Computed properties of BaAsF (Cmcm)

The starting structure is a calculated one from the Alexandria database (agm005702147).

How was it computed?
Our DFT code relaxed the cell in r2SCAN, with our DFT code's soft PAW datasets, plane waves to 500 eV, Gaussian smearing of 0.1 eV. A copy was also relaxed with the hybrid HSE06 (our DFT code), PBEsol (our DFT code) and the hybrid HSEsol+SOC (our DFT code).

Computing times, on virtual CPUs of a shared AMD EPYC server
Method | k-points | One run
r2SCAN (our DFT code) | 9×9×9 | 90 s on 1 CPU
r2SCAN (VASP) | 9×9×9 | not given
PBEsol (our DFT code) | 9×9×9 | 51 s on 1 CPU
r2SCAN+SOC (our DFT code) | 9×9×9 | 2 min on 2 CPUs
HSE06 (our DFT code) | 7×7×7 | 54 s on 6 CPUs
HSEsol+SOC (our DFT code) | 7×7×7 | 2 min on 16 CPUs
One run is the wall time to compute the 6-atom cell from scratch, at fixed geometry with those k-points, plus any analysis of its bands, orbitals and charges, which differs between methods.

HSE06 tends to make a metal's bands too wide and its moments too large, so a GGA is often nearer to measurement. HSEsol+SOC tends to make a metal's bands too wide and its moments too large, so a GGA is often nearer to measurement. HSEsol is HSE06's screened hybrid on PBEsol in place of PBE. The density of states is a broadened average over interpolated bands, and can be 20% or more from the value at the Fermi level itself.

Where are the atoms?
{"space_group": "Cmcm (No. 63)", "abc_angstrom": [4.513, 14.746, 4.331], "angles": [90, 90, 90], "sites": [["F", "4c", 0, 0.7458, 0.25], ["As", "4c", 0, 0.4584, 0.25], ["Ba", "4c", 0, 0.1503, 0.25]]}

What does the calculation predict?
Property | Method and value
Formation energy (eV/atom) | r2SCAN gives −2.601, HSE06 gives −2.462, PBEsol gives −2.369
Volume per atom (Å³) | r2SCAN gives 24.02, HSE06 gives 24.30, PBEsol gives 23.15, HSEsol+SOC gives 23.36
Bulk modulus (GPa) | HSE06 gives 46
Density of states at E_F (states/eV per atom) | r2SCAN gives 0.16, HSE06 gives 0.16, PBEsol gives 0.16, HSEsol+SOC gives 0.15
Shear modulus (GPa) | HSE06 gives 25
Debye temperature from elasticity (K) | HSE06 gives 251

It has no band gap in r2SCAN, and the states at the Fermi level are mainly As p. It has none in HSE06 or HSEsol+SOC either. With 12×12×12 k-points in place of 9×9×9, r2SCAN gives a density of states at E_F of 0.21 states/eV per atom.

What is known of its stability?
At 0 K, r2SCAN finds no imaginary vibration at the zone centre.